Relaxed structures: Fe5Ir4

Films of Fe5Ir4 were cut with (100) or (110) faces. Each has the bulk's composition, and bare surfaces. Indices refer to the conventional cell of the ordered crystal (I4/mmm). On the cubic axes of the simpler crystal in which Fe and Ir aren't told apart, (100) is of the type {110} and (110) is of the type {100}. The in-plane lattice was held at the bulk's, and all atoms relaxed.

The (100) surface of Fe5Ir4 (I4/mmm), 7.8 Å film, spin-polarized, relaxed in r2SCAN (VASP):
18
Lattice="7.9866 0 0 0 3.7411 0 0 0 19.4964" pbc="T T F"
Fe 0 0 6.49
Ir 2.62 0 6.502
Ir 5.366 0 6.502
Fe 3.993 1.871 7.625
Fe 1.317 1.871 7.71
Fe 6.669 1.871 7.71
Fe 0 0 9.098
Ir 2.672 0 9.079
Ir 5.315 0 9.079
Ir 1.321 1.871 10.417
Fe 3.993 1.871 10.399
Ir 6.665 1.871 10.417
Fe 2.676 0 11.786
Fe 5.311 0 11.786
Fe 0 0 11.871
Ir 1.373 1.871 12.994
Fe 3.993 1.871 13.006
Ir 6.614 1.871 12.994

The (100) surface of Fe5Ir4 (I4/mmm), 7.8 Å film, spin-polarized, relaxed in PBEsol (VASP):
18
Lattice="7.8048 0 0 0 3.6166 0 0 0 19.4964" pbc="T T F"
Ir 2.577 0 6.544
Ir 5.228 0 6.544
Fe 0 0 6.659
Fe 3.902 1.808 7.73
Fe 1.299 1.808 7.772
Fe 6.506 1.808 7.772
Fe 0 0 9.099
Ir 2.601 0 9.067
Ir 5.204 0 9.067
Ir 1.302 1.808 10.429
Fe 3.902 1.808 10.397
Ir 6.503 1.808 10.429
Fe 2.604 0 11.724
Fe 5.201 0 11.724
Fe 0 0 11.766
Fe 3.902 1.808 12.838
Ir 1.325 1.808 12.952
Ir 6.48 1.808 12.952

The (110) surface of Fe5Ir4 (I4/mmm), 11.0 Å film, spin-polarized, relaxed in r2SCAN (VASP):
18
Lattice="5.949 -0.0197 0 -1.1645 3.5552 0 0 0 22.2492" pbc="T T F"
Ir 0 0 6.506
Fe 3.733 1.223 6.483
Fe 1.052 2.313 6.483
Ir 1.801 0.59 8.296
Fe -0.582 1.778 8.307
Ir 2.983 2.945 8.296
Ir 0 0 10.183
Fe 3.593 1.177 10.173
Fe 1.191 2.359 10.173
Fe 1.774 0.581 12.076
Ir -0.582 1.778 12.066
Fe 3.011 2.955 12.076
Fe 0 0 13.943
Ir 3.565 1.168 13.953
Ir 1.219 2.368 13.953
Ir -0.582 1.778 15.743
Fe 1.634 0.535 15.767
Fe 3.15 3 15.767

The (110) surface of Fe5Ir4 (I4/mmm), 11.0 Å film, spin-polarized, relaxed in PBEsol (VASP):
18
Lattice="5.8075 -0.0005 0 -1.1258 3.4369 0 0 0 22.2492" pbc="T T F"
Ir 0 0 6.53
Fe 3.547 1.162 6.512
Fe 1.134 2.274 6.512
Ir 1.746 0.572 8.344
Fe -0.563 1.718 8.333
Ir 2.936 2.865 8.344
Ir 0 0 10.187
Fe 3.485 1.142 10.21
Fe 1.197 2.295 10.21
Fe 1.76 0.576 12.039
Fe 2.922 2.86 12.039
Ir -0.563 1.718 12.062
Fe 0 0 13.917
Ir 3.499 1.146 13.905
Ir 1.183 2.29 13.905
Fe 1.697 0.556 15.737
Ir -0.563 1.718 15.719
Fe 2.984 2.88 15.737
